Relaxed structures: Ni2B

The amount of S in Ni2B was varied, by putting it in place of one B atom in cells of 24 and 12 atoms. In each cell the atoms and the lattice relaxed.

S substituting for B in Ni2B (I4/mcm), 12.5% S, relaxed in PBEsol (VASP):
{"group": "I422", "cell": {"a": 7.018, "c": 8.577}, "sites": [["B", "2b", 0, 0, 0.5], ["B", "4c", 0, 0.5, 0], ["B", "4d", 0, 0.5, 0.25], ["B", "4e", 0, 0, 0.2768], ["Ni", "16k", 0.0783, 0.2573, 0.1304], ["Ni", "16k", 0.0836, 0.252, 0.6223], ["S", "2a", 0, 0, 0]]}

S substituting for B in Ni2B (I4/mcm), 25% S, relaxed in PBEsol (VASP):
{"group": "P422", "cell": {"a": 4.98, "c": 4.396}, "sites": [["B", "1b", 0, 0, 0.5], ["B", "1c", 0.5, 0.5, 0], ["B", "1d", 0.5, 0.5, 0.5], ["Ni", "8p", 0.178, 0.3375, 0.7439], ["S", "1a", 0, 0, 0]]}
